Relaxed structures: Ga4Al2P5As

One point defect at a time was put into Ga4Al2P5As: P vacancy (site 1 of 5); Ga-on-P antisite (site 2 of 5); Ga-on-P antisite (site 5 of 5). The perfect cell has 48 atoms. Its lattice was held, and the atoms relaxed.

A neutral P vacancy (site 1 of 5) in Ga4Al2P5As (Pmm2), 48-atom cell, spin-polarized, relaxed in PBEsol:
{"group": "Fmm2", "cell": {"a": 7.759, "b": 15.516, "c": 32.888}, "sites": [["Al", "8b", 0.25, 0.25, 0.0796], ["Al", "8b", 0.25, 0.25, 0.254], ["Al", "8d", 0.2497, 0, 0.5809], ["Al", "8d", 0.25, 0, 0.2522], ["As", "16e", 0.2496, 0.1259, 0.6251], ["Ga", "8b", 0.25, 0.25, 0.4171], ["Ga", "8c", 0, 0.1172, 0.8386], ["Ga", "8c", 0, 0.122, 0.4959], ["Ga", "8c", 0, 0.1245, 0.9973], ["Ga", "8c", 0, 0.1252, 0.3344], ["Ga", "8c", 0, 0.1253, 0.1695], ["Ga", "8c", 0, 0.1262, 0.6699], ["Ga", "8d", 0.2322, 0, 0.9093], ["P", "4a", 0, 0, 0.0394], ["P", "4a", 0, 0, 0.2107], ["P", "4a", 0, 0, 0.3751], ["P", "4a", 0, 0, 0.5391], ["P", "4a", 0, 0, 0.7107], ["P", "8c", 0, 0.2479, 0.8761], ["P", "8c", 0, 0.2487, 0.2121], ["P", "8c", 0, 0.2489, 0.5378], ["P", "16e", 0.246, 0.123, 0.7949], ["P", "16e", 0.2468, 0.1213, 0.9551]]}

A neutral Ga-on-P antisite (site 2 of 5) in Ga4Al2P5As (Pmm2), 48-atom cell, spin-polarized, relaxed in PBEsol:
{"group": "Fmm2", "cell": {"a": 7.759, "b": 15.516, "c": 32.888}, "sites": [["Al", "8c", 0, 0.1239, 0.8764], ["Al", "8c", 0, 0.1243, 0.3767], ["Al", "8c", 0, 0.1253, 0.2059], ["Al", "8c", 0, 0.1268, 0.7067], ["As", "4a", 0, 0, 0.2498], ["As", "4a", 0, 0, 0.7499], ["As", "8c", 0, 0.2491, 0.2511], ["Ga", "4a", 0, 0, 0.0804], ["Ga", "8b", 0.25, 0.25, 0.123], ["Ga", "8b", 0.25, 0.25, 0.2951], ["Ga", "8b", 0.25, 0.25, 0.4578], ["Ga", "8c", 0, 0.1246, 0.5404], ["Ga", "8c", 0, 0.1307, 0.0405], ["Ga", "8d", 0.2416, 0, 0.6247], ["Ga", "8d", 0.2492, 0, 0.9594], ["Ga", "8d", 0.2497, 0, 0.294], ["P", "4a", 0, 0, 0.4184], ["P", "4a", 0, 0, 0.5814], ["P", "4a", 0, 0, 0.9182], ["P", "8c", 0, 0.247, 0.5822], ["P", "8c", 0, 0.2494, 0.917], ["P", "16e", 0.2483, 0.1262, 0.665], ["P", "16e", 0.2497, 0.1263, 0.4996], ["P", "16e", 0.2499, 0.1242, 0.3355]]}

A neutral Ga-on-P antisite (site 5 of 5) in Ga4Al2P5As (Pmm2), 48-atom cell, spin-polarized, relaxed in PBEsol:
{"group": "Fmm2", "cell": {"a": 7.759, "b": 15.516, "c": 32.888}, "sites": [["Al", "8c", 0, 0.123, 0.7053], ["Al", "8c", 0, 0.1248, 0.2052], ["Al", "8c", 0, 0.1259, 0.3776], ["Al", "8c", 0, 0.1262, 0.8717], ["As", "4a", 0, 0, 0.2493], ["As", "4a", 0, 0, 0.7507], ["As", "8c", 0, 0.2489, 0.7485], ["Ga", "4a", 0, 0, 0.9192], ["Ga", "8b", 0.25, 0.25, 0.1243], ["Ga", "8b", 0.25, 0.25, 0.2922], ["Ga", "8b", 0.25, 0.25, 0.4592], ["Ga", "8c", 0, 0.126, 0.0413], ["Ga", "8c", 0, 0.1275, 0.5432], ["Ga", "8d", 0.2473, 0, 0.4622], ["Ga", "8d", 0.2473, 0, 0.2939], ["Ga", "8d", 0.2491, 0, 0.1227], ["P", "4a", 0, 0, 0.0816], ["P", "4a", 0, 0, 0.4191], ["P", "4a", 0, 0, 0.5824], ["P", "8c", 0, 0.246, 0.9178], ["P", "8c", 0, 0.2484, 0.0839], ["P", "16e", 0.2439, 0.1264, 0.334], ["P", "16e", 0.2461, 0.1268, 0.5016], ["P", "16e", 0.2498, 0.1239, 0.6644]]}
